Relaxed structures: V2MnCo9

One point defect at a time was put into V2MnCo9: Co-on-Mn antisite; Mn-on-Co antisite (site 1 of 4). The perfect cell has 48 atoms. Its lattice was held, and the atoms relaxed.

V2MnCo9 (P4/mmm), spin-polarized, relaxed in r2SCAN (doubtful):
{"group": "P4/mmm", "cell": {"a": 3.537, "c": 10.748}, "sites": [["Co", "1c", 0.5, 0.5, 0], ["Co", "2e", 0, 0.5, 0.5], ["Co", "2h", 0.5, 0.5, 0.3371], ["Co", "4i", 0, 0.5, 0.1728], ["Mn", "1a", 0, 0, 0], ["V", "2g", 0, 0, 0.335]]}

A neutral Co-on-Mn antisite in V2MnCo9 (P4/mmm), 48-atom cell, spin-polarized, relaxed in r2SCAN (doubtful):
{"group": "I4/mmm", "cell": {"a": 7.073, "c": 21.495}, "sites": [["Co", "2a", 0, 0, 0], ["Co", "8h", 0.2448, 0.2448, 0], ["Co", "16m", 0.2495, 0.2495, 0.1681], ["Co", "16n", 0, 0.2456, 0.0848], ["Co", "16n", 0, 0.2504, 0.2502], ["Co", "16n", 0, 0.2508, 0.4142], ["Mn", "2b", 0, 0, 0.5], ["Mn", "4c", 0, 0.5, 0], ["V", "4e", 0, 0, 0.1682], ["V", "4e", 0, 0, 0.3328], ["V", "8g", 0, 0.5, 0.1676]]}

A neutral Co-on-Mn antisite in V2MnCo9 (P4/mmm), 48-atom cell, spin-polarized, relaxed in PBEsol:
{"group": "I4/mmm", "cell": {"a": 6.908, "c": 20.763}, "sites": [["Co", "2a", 0, 0, 0], ["Co", "8h", 0.2497, 0.2497, 0], ["Co", "16m", 0.2499, 0.2499, 0.3337], ["Co", "16n", 0, 0.249, 0.4179], ["Co", "16n", 0, 0.2501, 0.25], ["Co", "16n", 0, 0.2509, 0.0822], ["Mn", "2b", 0, 0, 0.5], ["Mn", "4c", 0, 0.5, 0], ["V", "4e", 0, 0, 0.167], ["V", "4e", 0, 0, 0.3329], ["V", "8g", 0, 0.5, 0.1658]]}

A neutral Mn-on-Co antisite (site 1 of 4) in V2MnCo9 (P4/mmm), 48-atom cell, spin-polarized, relaxed in r2SCAN (doubtful):
{"group": "I4/mmm", "cell": {"a": 7.073, "c": 21.495}, "sites": [["Co", "2b", 0, 0, 0.5], ["Co", "4c", 0, 0.5, 0], ["Co", "4e", 0, 0, 0.1666], ["Co", "4e", 0, 0, 0.3305], ["Co", "8g", 0, 0.5, 0.1689], ["Co", "16n", 0, 0.2485, 0.4121], ["Co", "16n", 0, 0.2494, 0.2495], ["Co", "16n", 0, 0.2551, 0.086], ["Mn", "2a", 0, 0, 0], ["Mn", "8h", 0.2402, 0.2402, 0.5], ["V", "16m", 0.2491, 0.2491, 0.3323]]}

A neutral Mn-on-Co antisite (site 1 of 4) in V2MnCo9 (P4/mmm), 48-atom cell, spin-polarized, relaxed in PBEsol (doubtful):
{"group": "I4/mmm", "cell": {"a": 6.908, "c": 20.763}, "sites": [["Co", "2a", 0, 0, 0], ["Co", "4c", 0, 0.5, 0], ["Co", "4e", 0, 0, 0.1661], ["Co", "4e", 0, 0, 0.3341], ["Co", "8g", 0, 0.5, 0.1666], ["Co", "16n", 0, 0.2498, 0.2501], ["Co", "16n", 0, 0.2502, 0.0821], ["Co", "16n", 0, 0.2516, 0.418], ["Mn", "2b", 0, 0, 0.5], ["Mn", "8h", 0.2496, 0.2496, 0], ["V", "16m", 0.2499, 0.2499, 0.1667]]}
